Relaxed structures: Ca4Hf4Ge4O19Cl

A second Cl atom was put on O sites at different distances from the first, in Cl-doped CaHfGeO5. All runs used one cell of 32 atoms, in which the atoms and the lattice relaxed.

Ca4Hf4Ge4O19Cl (C2), relaxed in r2SCAN:
{"group": "C2", "cell": {"a": 14.381, "b": 9.224, "c": 6.729, "beta": 90.64}, "sites": [["Ca", "2a", 0, 0.7117, 0], ["Ca", "2b", 0, 0.2501, 0.5], ["Ca", "4c", 0.2059, 0.032, 0.2165], ["Cl", "2b", 0, 0.9667, 0.5], ["Ge", "2a", 0, 0.0613, 0], ["Ge", "2b", 0, 0.5789, 0.5], ["Ge", "4c", 0.2487, 0.1845, 0.7434], ["Hf", "4c", 0.1203, 0.3829, 0.1094], ["Hf", "4c", 0.1495, 0.8573, 0.6623], ["O", "2a", 0, 0.4636, 0], ["O", "4c", 0.0585, 0.6824, 0.6819], ["O", "4c", 0.0605, 0.1816, 0.1832], ["O", "4c", 0.0779, 0.4562, 0.3898], ["O", "4c", 0.0956, 0.9268, 0.9359], ["O", "4c", 0.1689, 0.3114, 0.8373], ["O", "4c", 0.1694, 0.7996, 0.3659], ["O", "4c", 0.1931, 0.0647, 0.5761], ["O", "4c", 0.1972, 0.5756, 0.0718], ["O", "4c", 0.2357, 0.2786, 0.2396]]}

Ca4Hf4Ge4O19Cl (C2), relaxed in PBEsol:
{"group": "C2", "cell": {"a": 14.357, "b": 9.204, "c": 6.709, "beta": 90.58}, "sites": [["Ca", "2a", 0, 0.7123, 0], ["Ca", "2b", 0, 0.25, 0.5], ["Ca", "4c", 0.2051, 0.0324, 0.2163], ["Cl", "2b", 0, 0.9666, 0.5], ["Ge", "2a", 0, 0.0616, 0], ["Ge", "2b", 0, 0.5792, 0.5], ["Ge", "4c", 0.2483, 0.1845, 0.7427], ["Hf", "4c", 0.1204, 0.3831, 0.109], ["Hf", "4c", 0.1496, 0.8575, 0.6625], ["O", "2a", 0, 0.4646, 0], ["O", "4c", 0.0586, 0.6833, 0.6839], ["O", "4c", 0.0607, 0.1815, 0.185], ["O", "4c", 0.0785, 0.455, 0.3904], ["O", "4c", 0.0957, 0.9267, 0.9364], ["O", "4c", 0.1678, 0.3123, 0.8359], ["O", "4c", 0.1685, 0.8003, 0.3652], ["O", "4c", 0.1923, 0.0645, 0.5733], ["O", "4c", 0.198, 0.5743, 0.0705], ["O", "4c", 0.2355, 0.2776, 0.2391]]}

Ca2Hf2Ge2O9Cl (P1), close pair, relaxed in r2SCAN:
32
Lattice="-6.7345 0.1397 0.1263 0.4 -4.876 7.2491 0.2031 4.6118 7.087" pbc="T T T"
O -0.675 -1.012 2.112
O -3.238 -0.343 2.647
Hf -1.531 0.014 3.703
O -6.305 0.69 4.325
O -4.48 2.814 4.306
O -1.357 -1.79 4.633
Ca -2.03 3.174 4.888
O -2.233 0.879 5.399
Ge -5.538 1.865 5.387
Ge -2.411 -2.888 5.819
Ca -5.972 -1.183 5.912
O 0.01 2.724 6.021
O -3.729 -1.599 6.061
O -4.829 0.834 6.604
O -1.976 4.072 7.016
Hf -2.977 0.028 7.07
Hf 0.078 4.217 7.461
O -1.117 -0.941 7.639
O -4.649 4.077 7.678
Ge -3.101 3.408 8.198
O -2.621 1.716 8.283
O -6.135 -3.078 8.37
Ge -0.481 -1.988 8.923
O -3.751 -0.909 8.885
Ca -3.897 -3.257 9.271
Ca -0.941 1.347 9.891
O -1.576 -2.861 9.991
O 0.307 -0.864 10.032
Cl -5.012 2.086 10.031
Hf -4.369 -0.232 10.57
O -2.626 0.435 11.361
Cl -5.87 0.733 12.607

Ca2Hf2Ge2O9Cl (P1), close pair, relaxed in PBEsol:
32
Lattice="-6.7114 0.1096 0.1601 0.3412 -4.8358 7.2427 0.1874 4.6003 7.0978" pbc="T T T"
O -0.719 -1.024 2.126
O -3.289 -0.231 2.595
Hf -1.584 0.046 3.693
O -6.37 0.659 4.419
O -4.494 2.856 4.453
O -1.43 -1.766 4.612
Ca -2.11 3.115 4.954
O -2.336 0.84 5.399
Ge -5.572 1.847 5.453
Ge -2.34 -2.917 5.84
Ca -5.98 -1.202 5.896
O -0.094 2.693 6.07
O -3.77 -1.739 6.312
O -4.863 0.772 6.652
O -2.039 4.079 7.047
Hf -3.002 0.007 7.107
Hf 0.027 4.199 7.486
O -1.14 -0.964 7.583
O -4.7 3.965 7.641
Ge -3.146 3.364 8.242
O -2.635 1.678 8.338
O -6.106 -3.087 8.378
Ca -3.759 -3.137 8.762
Ge -0.464 -1.949 8.908
O -3.719 -0.865 8.953
Ca -0.943 1.361 9.932
O -1.583 -2.797 9.987
O 0.311 -0.756 9.953
Cl -4.968 2.149 10.217
Hf -4.381 -0.233 10.64
O -2.624 0.425 11.428
Cl -5.975 0.693 12.636

Ca2Hf2Ge2O9Cl (P1), middle pair, relaxed in r2SCAN:
32
Lattice="-6.771 -0.0118 0.3649 0.0402 -4.2597 7.2085 0.0698 5.0038 7.6828" pbc="T T T"
Cl -0.429 -0.892 2.323
O -3.422 -0.477 2.982
Hf -1.938 0.446 4.186
O -0.063 1.085 4.768
O -1.55 -1.25 5.194
O -4.773 3.229 5.351
Ge -2.936 -2.437 5.497
O -2.757 1.272 5.756
Ge -5.998 2.269 6.114
Ca -2.693 3.559 6.262
Ca -6.3 -0.789 6.6
O -0.381 3.298 6.628
O -3.864 -1.351 6.716
O -2.001 -3.678 6.953
Hf -0.106 -4.25 7.204
O -5.207 1.178 7.248
Hf -3.296 0.44 7.567
O -1.345 -0.171 8.098
O -6.349 -2.397 8.41
O -4.832 4.38 8.394
Ca -3.784 -2.811 8.586
O -2.837 2.312 8.646
Ge -0.627 -1.425 9.137
O -4.06 -0.574 9.18
Ge -4.025 3.305 9.558
O -1.853 -2.438 9.834
Ca -1.078 1.42 10.182
O -4.998 2.082 10.332
O -6.524 -0.462 10.63
Hf -4.486 0.209 10.903
O -2.594 0.303 11.399
Cl -6.099 1.704 13.044

Ca2Hf2Ge2O9Cl (P1), middle pair, relaxed in PBEsol:
32
Lattice="-6.7429 -0.0132 0.3626 0.0404 -4.2646 7.1828 0.0712 4.9916 7.6448" pbc="T T T"
Cl -0.445 -0.889 2.296
O -3.421 -0.48 2.995
Hf -1.929 0.429 4.166
O -0.048 1.06 4.724
O -1.514 -1.269 5.152
O -4.723 3.215 5.316
Ge -2.935 -2.449 5.444
O -2.732 1.263 5.74
Ge -5.965 2.256 6.073
Ca -2.669 3.54 6.227
Ca -6.266 -0.798 6.566
O -0.382 3.298 6.581
O -3.861 -1.352 6.692
O -2.01 -3.697 6.912
Hf -0.11 -4.247 7.17
O -5.188 1.162 7.226
Hf -3.281 0.427 7.538
O -1.329 -0.162 8.07
O -6.314 -2.401 8.367
O -4.815 4.374 8.352
Ca -3.767 -2.819 8.537
O -2.824 2.286 8.624
Ge -0.624 -1.433 9.109
O -4.034 -0.596 9.154
Ge -4.024 3.287 9.524
O -1.861 -2.454 9.795
Ca -1.066 1.416 10.127
O -5.022 2.067 10.295
O -6.503 -0.471 10.622
Hf -4.468 0.205 10.861
O -2.58 0.344 11.379
Cl -6.035 1.686 12.996

Ca2Hf2Ge2O9Cl (P1), far pair, relaxed in r2SCAN:
32
Lattice="-6.7029 -0.0612 0.111 0.2872 -4.9603 7.5991 0.3591 4.3404 7.199" pbc="T T T"
O -2.305 0.08 0.343
Hf -0.396 -0.228 0.49
O -0.7 -1.021 2.224
O -3.461 -0.926 3.342
Hf -1.544 -0.333 3.984
O -6.388 0.492 4.379
O -0.93 -2.08 4.633
O -4.494 2.694 4.63
Ca -5.175 -1.498 4.956
Ge -1.963 -3.375 5.548
Ge -5.64 1.631 5.485
O -2.155 0.497 5.692
Ca -2.565 2.712 6.159
O -3.244 -2.115 6.334
O -0.142 2.599 6.287
O -4.764 0.469 6.518
Hf -3.011 -0.354 7.319
O -4.615 3.48 8.062
O -1.133 -0.878 8.172
Ca -3.795 -3.557 8.301
O -2.65 1.504 8.326
O -6.136 -3.348 8.785
O -3.899 -1.262 9
Ge -3.825 2.455 9.237
Ge -0.307 -1.934 9.256
Ca -0.648 1.088 9.681
O -4.892 1.346 10.15
O 0.409 -0.907 10.438
Cl -1.92 -2.884 10.527
Hf -4.241 -0.613 10.817
O -2.526 0.35 11.201
Cl -5.111 0.319 13.219

Ca2Hf2Ge2O9Cl (P1), far pair, relaxed in PBEsol:
32
Lattice="-6.6789 -0.0863 0.1577 0.2135 -4.9465 7.5312 0.3231 4.3571 7.1513" pbc="T T T"
O -2.387 0.048 0.28
Hf -0.451 -0.206 0.434
O -0.765 -1.011 2.162
O -3.49 -0.919 3.342
Hf -1.568 -0.322 3.946
O -6.395 0.483 4.349
O -0.908 -2.049 4.581
O -4.484 2.677 4.625
Ca -5.182 -1.505 4.95
Ge -5.669 1.632 5.468
Ge -1.896 -3.341 5.61
O -2.187 0.475 5.665
Ca -2.624 2.662 6.124
O -0.22 2.642 6.187
O -3.271 -2.135 6.348
O -4.795 0.465 6.508
Hf -3.054 -0.36 7.304
O -4.704 3.471 8.012
O -1.174 -0.816 8.135
Ca -3.89 -3.559 8.256
O -2.693 1.504 8.296
O -6.21 -3.358 8.724
O -3.95 -1.259 8.97
Ge -0.365 -1.908 9.208
Ge -3.886 2.463 9.189
Ca -0.699 1.114 9.649
O -4.925 1.342 10.14
Cl -2.006 -2.878 10.438
O 0.357 -0.886 10.4
Hf -4.259 -0.605 10.794
O -2.526 0.291 11.248
Cl -5.144 0.32 13.147

CaHfGeO5 (C2), relaxed in r2SCAN:
{"group": "C2", "cell": {"a": 13.686, "b": 9.104, "c": 6.829, "beta": 93.85}, "sites": [["Ca", "2a", 0, 0.7045, 0], ["Ca", "2b", 0, 0.2045, 0.5], ["Ca", "4c", 0.2497, 0.0455, 0.2497], ["Ge", "2a", 0, 0.0538, 0], ["Ge", "2b", 0, 0.5538, 0.5], ["Ge", "4c", 0.25, 0.1962, 0.7499], ["Hf", "4c", 0.125, 0.875, 0.625], ["Hf", "4c", 0.125, 0.375, 0.125], ["O", "2a", 0, 0.4589, 0], ["O", "2b", 0, 0.9588, 0.5], ["O", "4c", 0.0644, 0.6646, 0.6756], ["O", "4c", 0.0644, 0.1646, 0.1756], ["O", "4c", 0.0839, 0.4325, 0.4043], ["O", "4c", 0.084, 0.9325, 0.9044], ["O", "4c", 0.166, 0.8175, 0.3456], ["O", "4c", 0.1661, 0.3176, 0.8456], ["O", "4c", 0.1856, 0.0854, 0.5743], ["O", "4c", 0.1857, 0.5854, 0.0744], ["O", "4c", 0.25, 0.2912, 0.25]]}
